Relaxed structures: HfNi6Si4

One point defect at a time was put into HfNi6Si4: Si vacancy (9-fold site); Ni vacancy (11-fold site); H interstitial. The perfect cell has 33 atoms. Its lattice was held, and the atoms relaxed.

HfNi6Si4 (P-6m2), relaxed in r2SCAN+rVV10:
{"group": "P-6m2", "cell": {"a": 6.507, "c": 3.56}, "sites": [["Hf", "1a", 0, 0, 0], ["Ni", "3j", 0.5346, 0.0691, 0], ["Ni", "3k", 0.2014, 0.4027, 0.5], ["Si", "1c", "1/3", "2/3", 0], ["Si", "3k", 0.3854, 0.1927, 0.5]]}

A neutral Si vacancy (9-fold site) in HfNi6Si4 (P-6m2), 33-atom cell, relaxed in r2SCAN:
{"group": "R32", "cell": {"a": 11.299, "c": 10.701}, "sites": [["Hf", "9e", 0, 0.6671, 0.5], ["Ni", "9d", 0, 0.8682, 0], ["Ni", "9e", 0, 0.2007, 0.5], ["Ni", "18f", 0.0009, 0.87, 0.3393], ["Ni", "18f", 0.0016, 0.2011, 0.8325], ["Si", "6c", 0, 0, 0.1705], ["Si", "9d", 0, 0.4723, 0], ["Si", "18f", 0.0015, 0.4739, 0.3316]]}

A neutral Si vacancy (9-fold site) in HfNi6Si4 (P-6m2), 33-atom cell, relaxed in PBEsol:
{"group": "R32", "cell": {"a": 11.289, "c": 10.665}, "sites": [["Hf", "9e", 0, 0.6662, 0.5], ["Ni", "9d", 0, 0.8686, 0], ["Ni", "9e", 0, 0.2008, 0.5], ["Ni", "18f", 0.0007, 0.8703, 0.3411], ["Ni", "18f", 0.0017, 0.2013, 0.8322], ["Si", "6c", 0, 0, 0.1713], ["Si", "9d", 0, 0.4733, 0], ["Si", "18f", 0.0012, 0.4742, 0.3314]]}

A neutral Si vacancy (9-fold site) in HfNi6Si4 (P-6m2), 33-atom cell, relaxed in r2SCAN+rVV10:
{"group": "R32", "cell": {"a": 11.27, "c": 10.679}, "sites": [["Hf", "9e", 0, 0.6668, 0.5], ["Ni", "9d", 0, 0.8683, 0], ["Ni", "9e", 0, 0.2002, 0.5], ["Ni", "18f", 0.0008, 0.8702, 0.3399], ["Ni", "18f", 0.0015, 0.2011, 0.8324], ["Si", "6c", 0, 0, 0.1707], ["Si", "9d", 0, 0.4724, 0], ["Si", "18f", 0.0015, 0.4738, 0.3315]]}

A neutral Ni vacancy (11-fold site) in HfNi6Si4 (P-6m2), 33-atom cell, relaxed in r2SCAN:
32
Lattice="-3.2617 -5.6495 3.5669 6.5235 0 3.5669 -3.2617 5.6495 3.5669" pbc="T T T"
Ni 1.232 -2.985 3.573
Si -3.098 -1.978 3.567
Hf 0.008 0.007 3.577
Ni -3.236 0.345 3.559
Ni 3.254 0.386 3.58
Ni -1.969 2.639 3.554
Si -1.389 -4.556 5.325
Si 1.322 -4.532 5.346
Ni 3.25 -3.384 5.322
Si 0.002 -2.173 5.345
Ni -4.529 -1.147 5.313
Ni 4.551 -1.137 5.326
Si 3.271 3.476 5.336
Ni 1.293 4.521 5.349
Ni -3.263 -3.373 5.375
Ni 1.99 -1.154 5.388
Ni -1.968 -1.123 5.378
Si -4.641 1.085 5.355
Si -1.938 1.121 5.355
Si 1.886 1.079 5.365
Si 4.633 1.092 5.35
Ni -0.007 2.269 5.352
Si -3.273 3.481 5.376
Ni -1.287 4.509 5.35
Ni -1.281 -3.025 7.11
Ni 1.345 -3.019 7.141
Si -3.265 -1.87 7.138
Hf -0.031 0.018 7.134
Ni -3.322 0.426 7.127
Si -0.013 3.763 7.129
Hf 3.26 5.639 7.123
Ni 1.979 2.621 7.158

A neutral Ni vacancy (11-fold site) in HfNi6Si4 (P-6m2), 33-atom cell, relaxed in PBEsol:
32
Lattice="-3.2588 -5.6445 3.555 6.5177 0 3.555 -3.2588 5.6445 3.555" pbc="T T T"
Si 3.243 -1.883 3.55
Ni -3.235 0.346 3.549
Ni -1.972 2.637 3.544
Ni 1.232 -2.989 3.561
Si -3.082 -1.984 3.555
Hf 0.012 0.012 3.563
Ni 3.248 0.389 3.566
Si -1.391 -4.545 5.297
Si 1.33 -4.535 5.329
Ni 3.247 -3.381 5.302
Si -0.003 -2.169 5.318
Ni -4.524 -1.144 5.29
Ni 4.544 -1.135 5.305
Si -4.641 1.087 5.347
Si -1.926 1.115 5.336
Si 1.881 1.075 5.348
Si 4.632 1.089 5.333
Ni -0.005 2.269 5.334
Si 3.268 3.477 5.317
Ni -1.291 4.508 5.333
Ni 1.291 4.514 5.331
Ni -3.263 -3.368 5.36
Ni 1.988 -1.155 5.375
Ni -1.967 -1.121 5.363
Si -3.277 3.477 5.368
Ni -1.28 -3.023 7.085
Ni 1.342 -3.016 7.116
Si -3.265 -1.867 7.115
Hf -0.026 0.015 7.11
Ni -3.314 0.428 7.104
Ni 1.978 2.62 7.135
Hf 3.255 5.628 7.102

A neutral Ni vacancy (11-fold site) in HfNi6Si4 (P-6m2), 33-atom cell, relaxed in r2SCAN+rVV10:
32
Lattice="-3.2534 -5.6351 3.5597 6.5068 0 3.5597 -3.2534 5.6351 3.5597" pbc="T T T"
Ni -1.965 2.632 3.547
Ni 1.23 -2.979 3.566
Si -3.082 -1.977 3.56
Si 3.24 -1.881 3.555
Hf 0.008 0.008 3.571
Ni -3.229 0.342 3.553
Ni 3.245 0.386 3.572
Si -1.385 -4.541 5.311
Si 1.319 -4.521 5.335
Ni 3.242 -3.375 5.31
Si 0 -2.169 5.332
Ni -4.517 -1.144 5.3
Ni 4.539 -1.134 5.314
Si -4.628 1.085 5.347
Si -1.932 1.118 5.344
Si 4.62 1.089 5.34
Ni -0.007 2.264 5.341
Si 3.263 3.466 5.325
Ni -1.285 4.499 5.34
Ni 1.289 4.509 5.338
Ni -3.255 -3.363 5.365
Ni 1.985 -1.152 5.379
Ni -1.963 -1.12 5.369
Si 1.883 1.076 5.354
Si -3.267 3.47 5.368
Ni -1.278 -3.017 7.096
Ni 1.342 -3.01 7.126
Si -3.258 -1.865 7.125
Hf -0.029 0.017 7.119
Ni -3.312 0.425 7.113
Ni 1.974 2.616 7.143
Hf 3.25 5.624 7.109

A neutral H interstitial in HfNi6Si4 (P-6m2), 33-atom cell, relaxed in r2SCAN:
34
Lattice="-3.2617 -5.6495 3.5669 6.5235 0 3.5669 -3.2617 5.6495 3.5669" pbc="T T T"
Ni -1.246 -3.031 3.579
Si -3.182 -1.965 3.569
Si 3.244 -1.879 3.574
Hf 0.004 -0.011 3.573
Ni -3.249 0.385 3.562
Ni 3.232 0.387 3.576
Ni -1.978 2.634 3.558
Ni 3.244 -3.375 5.34
Ni -4.567 -1.123 5.291
Ni -1.975 -1.138 5.347
Ni 4.552 -1.148 5.346
Si -1.903 1.093 5.34
Si 1.874 1.129 5.327
Ni -0.02 2.284 5.34
Si -3.257 3.479 5.343
Si 3.247 3.479 5.346
Ni -1.296 4.515 5.35
Si -1.384 -4.565 5.357
Si 1.351 -4.563 5.359
Ni -3.268 -3.378 5.371
Si 0.004 -2.171 5.363
Ni 1.964 -1.114 5.411
Si -4.643 1.118 5.367
Si 4.643 1.072 5.352
Ni 1.275 4.513 5.358
Ni 1.31 -3.073 7.142
Ni -1.289 -2.994 7.126
Si -3.278 -1.87 7.125
H 1.898 -0.675 7.126
Hf -0.079 0.045 7.134
Ni -3.271 0.389 7.131
Ni -1.968 2.622 7.134
Ni 1.958 2.621 7.132
Hf 0.001 -0.003 10.694

A neutral H interstitial in HfNi6Si4 (P-6m2), 33-atom cell, relaxed in PBEsol:
34
Lattice="-3.2588 -5.6445 3.555 6.5177 0 3.555 -3.2588 5.6445 3.555" pbc="T T T"
Ni -3.242 0.386 3.549
Ni -1.978 2.631 3.546
Ni -1.242 -3.031 3.566
Si -3.178 -1.964 3.557
Si 3.242 -1.878 3.562
Hf 0.003 -0.01 3.561
Ni 3.231 0.389 3.565
Si -1.387 -4.564 5.339
Si 1.353 -4.561 5.342
Ni 3.241 -3.373 5.321
Si 0.005 -2.164 5.345
Ni -4.561 -1.124 5.276
Ni -1.973 -1.137 5.33
Ni 4.548 -1.147 5.327
Si -4.644 1.111 5.347
Si -1.897 1.09 5.322
Si 1.867 1.121 5.312
Si 4.644 1.069 5.333
Ni -0.02 2.282 5.322
Si -3.254 3.48 5.325
Si 3.245 3.48 5.328
Ni -1.294 4.511 5.332
Ni 1.274 4.508 5.341
Ni -3.265 -3.374 5.354
Ni 1.964 -1.116 5.39
Ni 1.307 -3.065 7.119
Ni -1.287 -2.994 7.103
Si -3.274 -1.869 7.102
H 1.888 -0.662 7.107
Hf -0.084 0.044 7.11
Ni -3.267 0.39 7.106
Ni -1.968 2.619 7.11
Ni 1.959 2.617 7.108
Hf 0.001 -0.003 10.659

A neutral H interstitial in HfNi6Si4 (P-6m2), 33-atom cell, relaxed in r2SCAN+rVV10:
34
Lattice="-3.2534 -5.6351 3.5597 6.5068 0 3.5597 -3.2534 5.6351 3.5597" pbc="T T T"
Ni -1.243 -3.024 3.572
Si -3.174 -1.96 3.562
Si 3.236 -1.874 3.567
Hf 0.004 -0.011 3.566
Ni -3.24 0.384 3.555
Ni 3.225 0.386 3.569
Ni -1.973 2.627 3.551
Si -1.379 -4.553 5.347
Si 1.347 -4.551 5.348
Ni 3.236 -3.366 5.33
Ni -4.554 -1.122 5.283
Ni -1.971 -1.135 5.337
Ni 4.54 -1.145 5.335
Si -1.9 1.091 5.329
Si 1.87 1.126 5.317
Si 4.63 1.07 5.341
Ni -0.02 2.279 5.329
Si -3.248 3.469 5.332
Si 3.239 3.469 5.335
Ni -1.292 4.503 5.339
Ni 1.271 4.501 5.348
Ni -3.26 -3.369 5.36
Si 0.004 -2.166 5.352
Ni 1.96 -1.112 5.398
Si -4.631 1.115 5.356
Ni 1.307 -3.062 7.128
Ni -1.286 -2.986 7.112
Si -3.27 -1.866 7.111
H 1.892 -0.673 7.112
Hf -0.08 0.045 7.12
Ni -3.262 0.388 7.116
Ni -1.963 2.616 7.119
Ni 1.953 2.615 7.117
Hf 0.001 -0.003 10.673
